Relaxed structures: Sr2Fe2O5

A uniaxial stress strained Sr2Fe2O5 along [010]. Positive strain is tensile. Indices refer to the conventional cell of the ordered crystal (Pbcm). The atoms and the rest of the lattice relaxed, so that the only stress is the imposed one.

Sr2Fe2O5 (Pbcm), spin-polarized, relaxed in r2SCAN:
{"group": "Pbcm", "cell": {"a": 5.426, "b": 11.172, "c": 16.009}, "sites": [["Fe", "4a", 0, 0, 0], ["Fe", "4c", 0.4996, 0.25, 0], ["Fe", "4d", 0.042, 0.5335, 0.75], ["Fe", "4d", 0.4575, 0.2166, 0.75], ["O", "4d", 0.1057, 0.1892, 0.75], ["O", "4d", 0.3938, 0.561, 0.75], ["O", "8e", 0.0135, 0.5208, 0.1413], ["O", "8e", 0.2498, 0.1256, 0.5043], ["O", "8e", 0.2502, 0.6244, 0.5072], ["O", "8e", 0.489, 0.7291, 0.1412], ["Sr", "8e", 0.0045, 0.7426, 0.11], ["Sr", "8e", 0.495, 0.5072, 0.11]]}

Sr2Fe2O5 (Pbcm), spin-polarized, relaxed in PBEsol:
{"group": "Pbcm", "cell": {"a": 5.338, "b": 10.754, "c": 16.11}, "sites": [["Fe", "4a", 0, 0, 0], ["Fe", "4c", 0.4989, 0.75, 0], ["Fe", "4d", 0.0361, 0.5324, 0.75], ["Fe", "4d", 0.4622, 0.2179, 0.75], ["O", "4d", 0.1051, 0.1951, 0.75], ["O", "4d", 0.393, 0.5562, 0.75], ["O", "8e", 0.0074, 0.5093, 0.1394], ["O", "8e", 0.25, 0.1252, 0.502], ["O", "8e", 0.2502, 0.6248, 0.5035], ["O", "8e", 0.4956, 0.741, 0.1393], ["Sr", "8e", 0.0011, 0.7461, 0.1098], ["Sr", "8e", 0.4985, 0.5037, 0.1099]]}

Sr2Fe2O5 (Pbcm), -0.8% uniaxial strain along [010], spin-polarized, relaxed in r2SCAN:
{"group": "Pbcm", "cell": {"a": 5.429, "b": 11.084, "c": 16.081}, "sites": [["Fe", "4a", 0, 0, 0], ["Fe", "4c", 0.4995, 0.25, 0], ["Fe", "4d", 0.0431, 0.5335, 0.75], ["Fe", "4d", 0.4567, 0.2168, 0.75], ["O", "4d", 0.1045, 0.1906, 0.75], ["O", "4d", 0.3952, 0.5597, 0.75], ["O", "8e", 0.0127, 0.5196, 0.1413], ["O", "8e", 0.2499, 0.1256, 0.5041], ["O", "8e", 0.2501, 0.6243, 0.5066], ["O", "8e", 0.489, 0.7304, 0.1412], ["Sr", "8e", 0.0043, 0.7433, 0.11], ["Sr", "8e", 0.4953, 0.5066, 0.11]]}

Sr2Fe2O5 (Pbcm), -0.8% uniaxial strain along [010], spin-polarized, relaxed in PBEsol:
{"group": "Pbcm", "cell": {"a": 5.344, "b": 10.667, "c": 16.161}, "sites": [["Fe", "4a", 0, 0, 0], ["Fe", "4c", 0.4989, 0.75, 0], ["Fe", "4d", 0.0357, 0.5325, 0.75], ["Fe", "4d", 0.4626, 0.2178, 0.75], ["O", "4d", 0.1056, 0.1964, 0.75], ["O", "4d", 0.3926, 0.5547, 0.75], ["O", "8e", 0.0069, 0.5078, 0.1394], ["O", "8e", 0.2499, 0.1252, 0.5016], ["O", "8e", 0.2502, 0.6248, 0.503], ["O", "8e", 0.4959, 0.7425, 0.1394], ["Sr", "8e", 0.001, 0.7467, 0.1098], ["Sr", "8e", 0.4987, 0.5032, 0.11]]}

Sr2Fe2O5 (Pbcm), +0.8% uniaxial strain along [010], spin-polarized, relaxed in r2SCAN:
{"group": "Pbcm", "cell": {"a": 5.432, "b": 11.263, "c": 15.92}, "sites": [["Fe", "4a", 0, 0, 0], ["Fe", "4c", 0.4995, 0.25, 0], ["Fe", "4d", 0.0416, 0.5337, 0.75], ["Fe", "4d", 0.4577, 0.2162, 0.75], ["O", "4d", 0.1071, 0.1878, 0.75], ["O", "4d", 0.3923, 0.5624, 0.75], ["O", "8e", 0.0135, 0.522, 0.1412], ["O", "8e", 0.2497, 0.1256, 0.5048], ["O", "8e", 0.2503, 0.6244, 0.5076], ["O", "8e", 0.4889, 0.7279, 0.1411], ["Sr", "8e", 0.0048, 0.742, 0.1099], ["Sr", "8e", 0.4952, 0.5079, 0.1099]]}

Sr2Fe2O5 (Pbcm), +0.8% uniaxial strain along [010], spin-polarized, relaxed in PBEsol:
{"group": "Pbcm", "cell": {"a": 5.334, "b": 10.839, "c": 16.059}, "sites": [["Fe", "4a", 0, 0, 0], ["Fe", "4c", 0.4987, 0.75, 0], ["Fe", "4d", 0.0372, 0.5324, 0.75], ["Fe", "4d", 0.4624, 0.2178, 0.75], ["O", "4d", 0.1049, 0.1936, 0.75], ["O", "4d", 0.3945, 0.5569, 0.75], ["O", "8e", 0.0072, 0.5109, 0.1393], ["O", "8e", 0.25, 0.6247, 0.5039], ["O", "8e", 0.2501, 0.1252, 0.5024], ["O", "8e", 0.4946, 0.7393, 0.1393], ["Sr", "8e", 0.0013, 0.7456, 0.1097], ["Sr", "8e", 0.498, 0.5043, 0.1098]]}

Sr2Fe2O5 (Pbcm), +1.6% uniaxial strain along [010], spin-polarized, relaxed in r2SCAN:
{"group": "Pbcm", "cell": {"a": 5.472, "b": 11.352, "c": 15.759}, "sites": [["Fe", "4a", 0, 0, 0], ["Fe", "4c", 0.4999, 0.25, 0], ["Fe", "4d", 0.0405, 0.534, 0.75], ["Fe", "4d", 0.4589, 0.2161, 0.75], ["O", "4d", 0.1118, 0.1857, 0.75], ["O", "4d", 0.3876, 0.5645, 0.75], ["O", "8e", 0.0149, 0.5237, 0.1408], ["O", "8e", 0.2495, 0.1256, 0.5054], ["O", "8e", 0.2505, 0.6244, 0.5088], ["O", "8e", 0.4882, 0.7262, 0.1407], ["Sr", "8e", 0.0051, 0.7415, 0.1096], ["Sr", "8e", 0.4943, 0.5084, 0.1096]]}

Sr2Fe2O5 (Pbcm), +1.6% uniaxial strain along [010], spin-polarized, relaxed in PBEsol:
{"group": "Pbcm", "cell": {"a": 5.328, "b": 10.925, "c": 16.018}, "sites": [["Fe", "4a", 0, 0, 0], ["Fe", "4c", 0.4986, 0.75, 0], ["Fe", "4d", 0.0381, 0.5324, 0.75], ["Fe", "4d", 0.4614, 0.2176, 0.75], ["O", "4d", 0.1035, 0.1925, 0.75], ["O", "4d", 0.3959, 0.5577, 0.75], ["O", "8e", 0.0078, 0.5128, 0.1394], ["O", "8e", 0.2498, 0.6248, 0.5045], ["O", "8e", 0.2502, 0.1252, 0.5028], ["O", "8e", 0.4943, 0.7372, 0.1394], ["Sr", "8e", 0.0012, 0.7449, 0.1097], ["Sr", "8e", 0.4977, 0.5051, 0.1098]]}

Sr2Fe2O5 (Pbcm), +1.6% uniaxial strain along [010], other dimensions held, spin-polarized, relaxed in r2SCAN:
{"group": "Pbcm", "cell": {"a": 5.427, "b": 11.352, "c": 16.004}, "sites": [["Fe", "4a", 0, 0, 0], ["Fe", "4c", 0.4997, 0.25, 0], ["Fe", "4d", 0.0421, 0.5341, 0.75], ["Fe", "4d", 0.4573, 0.2159, 0.75], ["O", "4d", 0.1059, 0.1873, 0.75], ["O", "4d", 0.3935, 0.5629, 0.75], ["O", "8e", 0.0128, 0.5223, 0.1416], ["O", "8e", 0.2496, 0.1255, 0.5049], ["O", "8e", 0.2504, 0.6245, 0.5077], ["O", "8e", 0.4898, 0.7276, 0.1415], ["Sr", "8e", 0.0045, 0.7416, 0.1099], ["Sr", "8e", 0.4953, 0.5083, 0.1099]]}

Sr2Fe2O5 (Pbcm), +1.6% uniaxial strain along [010], other dimensions held, spin-polarized, relaxed in PBEsol:
{"group": "Pbcm", "cell": {"a": 5.338, "b": 10.925, "c": 16.117}, "sites": [["Fe", "4a", 0, 0, 0], ["Fe", "4c", 0.4988, 0.75, 0], ["Fe", "4d", 0.0394, 0.5327, 0.75], ["Fe", "4d", 0.4601, 0.2174, 0.75], ["O", "4d", 0.1025, 0.1929, 0.75], ["O", "4d", 0.3969, 0.5574, 0.75], ["O", "8e", 0.0076, 0.5128, 0.14], ["O", "8e", 0.2499, 0.6247, 0.5043], ["O", "8e", 0.2501, 0.1253, 0.5027], ["O", "8e", 0.4942, 0.7373, 0.14], ["Sr", "8e", 0.0014, 0.7449, 0.1098], ["Sr", "8e", 0.4979, 0.505, 0.1098]]}
